Magnetic moments of HgCrV3O10 (C2/m)

The starting structure is that of V4HgO10 (C2/m), with the V on one of its sites replaced by Cr.

VASP relaxed the atoms and the lattice in PBE+U, with PBE PAW potentials (O, V_pv, Cr_pv, Hg), a 520 eV cutoff, Gaussian smearing of 0.05 eV, U = 3.25 eV on V d, U = 3.7 eV on Cr d and 6×2×6 k-points along the computed cell's own vectors. r2SCAN was run once at that geometry, with no U, from the same starting spins. Its potential for Cr has the 3p shell in the core. The spins are collinear and spin–orbit coupling is left out, so no moment has an orbital part. An atom's moment is the part within a sphere round it, so the atoms' moments needn't add up to the cell's. In a test, such moments on V to Ni lay typically 0.2 to 0.4 μB from measured ordered moments. In a test, a search of spin orders like the one below ended with antiparallel spins for three in four known antiferromagnets, and with parallel ones for seven in eight ferromagnets.

Computing times, on virtual CPUs of a shared Intel Xeon server
Method | k-points | Work | Runs | Total CPU time
PBE+U (VASP) | 6×2×6 | 1 cell of 30 atoms, relaxed | 8 | 34 h
r2SCAN (VASP) | 6×2×6 | 1 cell of 30 atoms, fixed geometry | 1 | 5.2 h
A total includes any relaxation, mostly from another method's geometry, and further runs for band edges, spin states, other properties or references, whose cells and meshes can differ.

The PBE+U formation energy is against the pure elements, each relaxed by the same method but with no U on V or Cr. It includes the fitted corrections of Wang et al. (2021) that the Materials Project uses: −0.687 eV for each O, −1.700 eV for each V and −1.999 eV for each Cr. In a test on known compounds, such values lay typically 0.05 eV per atom from measured enthalpies, and over 0.18 in one case of ten. It doesn't show whether the crystal is stable against other compounds.

The crystal is monoclinic, C2/m (No. 12), with a = 22.968 Å, b = 3.699 Å, c = 9.815 Å, β = 92.9°. These and the sites are of the conventional cell, and the computed one has 30 atoms.

Element | Site | Position | Spin moment in PBE+U (μB) | Spin moment in r2SCAN (μB)
O | 4i | 0.1811, 0, 0.3312 | −0.04 | −0.04
O | 4i | 0.2265, 0, 0.7131 | −0.10 | −0.07
O | 4i | 0.2845, 0, 0.4561 | −0.03 | 0.00
O | 4i | 0.3395, 0, 0.1632 | −0.04 | −0.03
O | 4i | 0.4586, 0, 0.1594 | −0.01 | −0.01
O | 4i | 0.8998, 0, 0.0038 | 0.00 | 0.00
O | 4i | 0.6254, 0, 0.1416 | −0.01 | 0.00
O | 4i | 0.1238, 0, 0.5590 | −0.23 | −0.17
O | 4i | 0.2167, 0, 0.0933 | −0.10 | −0.10
O | 4i | 0.0648, 0, 0.2813 | −0.02 | −0.02
V | 4i | 0.3955, 0, 0.0600 | 0.08 | 0.10
V | 4i | 0.2591, 0, 0.2341 | 0.88 | 0.72
V | 4i | 0.1244, 0, 0.1954 | 0.08 | 0.12
Cr | 4i | 0.1922, 0, 0.5343 | 1.54 | 1.48
Hg | 4i | 0.4871, 0, 0.3704 | 0.00 | 0.00

Property | Method and value
Net spin moment of the 30-atom cell | PBE+U gives 4.00 μB, r2SCAN gives 3.99 μB
Formation energy | PBE+U gives −2.017 eV/atom
Volume | PBE+U gives 13.88 Å³ per atom

In PBE+U the state given has parallel spins, and a gap at the computed k-points. Its spins started with sizes of 3 μB on V and 4 μB on Cr. The crystal was first relaxed from a start with parallel spins, and two other patterns of signs were then tried at that geometry. The first state is the one given. The nearest other had antiparallel spins that don't cancel, with a net moment of 0.80 μB for this cell, and lay 24 meV per atom of Cr or V above it. An order that wasn't tried may lie lower. The relaxation kept the symmetry of the atoms and their starting spins. Any distortions of under 0.02 Å were then averaged out.